Computed properties of In5GaN5As (P3m1)

This crystal was modelled from In5GaP5As (P3m1; itself made from InP by substitution) by replacing P by N.

How was it computed?
Our DFT code relaxed the cell in r2SCAN, with our DFT code's soft PAW datasets, plane waves to 500 eV, Gaussian smearing of 0.1 eV. A copy was also relaxed with PBEsol (our DFT code).

Computing times, on virtual CPUs of a shared AMD EPYC server
Method | k-points | One run
r2SCAN (our DFT code) | 10×10×2 | 84 s on 1 CPU
PBEsol (our DFT code) | 10×10×2 | 45 s on 1 CPU
HSE06 (VASP) | 10×10×2 | not given
One run is the wall time to compute the 12-atom cell from scratch, at fixed geometry with those k-points, plus any analysis of its bands, orbitals and charges, which differs between methods. HSE06 (VASP) takes its exact exchange from every second k-point along each axis.

The hardness isn't simulated, but is estimated as 0.151 times the shear modulus, by Teter's empirical rule. In tests on known covalent crystals, that was typically within 20% of the measured hardness, and at times 50% off. It leaves out the hardening of real samples by alloying, dopants and other defects.

Where are the atoms?
data_In5GaN5As
_symmetry_space_group_name_H-M 'P3m1'
_symmetry_Int_Tables_number 156
_cell_length_a 3.563
_cell_length_b 3.563
_cell_length_c 18.109
_cell_angle_alpha 90
_cell_angle_beta 90
_cell_angle_gamma 120
loop_
_atom_site_label
_atom_site_fract_x
_atom_site_fract_y
_atom_site_fract_z
N1 0 0 0.1351
N2 0.3333 0.6667 0.2714
N3 0.6667 0.3333 0.4299
N4 0.3333 0.6667 0.8149
N5 0.6667 0.3333 0.9745
Ga1 0.3333 0.6667 0.1643
As1 0 0 0.6155
In1 0 0 0.0147
In2 0.6667 0.3333 0.3088
In3 0 0 0.4674
In4 0.3333 0.6667 0.6976
In5 0.6667 0.3333 0.856

What is known of its stability?
At 0 K, r2SCAN finds no imaginary vibration at the zone centre.

What does the calculation predict?
Method | Formation energy (eV/atom) | Volume per atom (Å³) | Bulk modulus (GPa) | Vickers hardness estimate (GPa)
r2SCAN | −0.044 | 16.59 | n/a | n/a
PBEsol | 0.039 | 16.44 | 113 | 5.1

It has no band gap in r2SCAN. It has none in HSE06 either. The tight-binding model GFN1-xTB has no result, as it failed a test of convergence.